Relaxed structures: AgCl

In AgCl, every Ag atom was replaced by Li, Na or Cu. Each began in the structure of AgCl, and the atoms and the lattice relaxed within its symmetry.

CuCl (Fm-3m), unstable to distortion according to a learned potential, relaxed in PBEsol (Quantum ESPRESSO):
{"group": "Fm-3m", "cell": {"a": 4.996}, "sites": [["Cl", "4b", 0, 0, 0.5], ["Cu", "4a", 0, 0, 0]]}
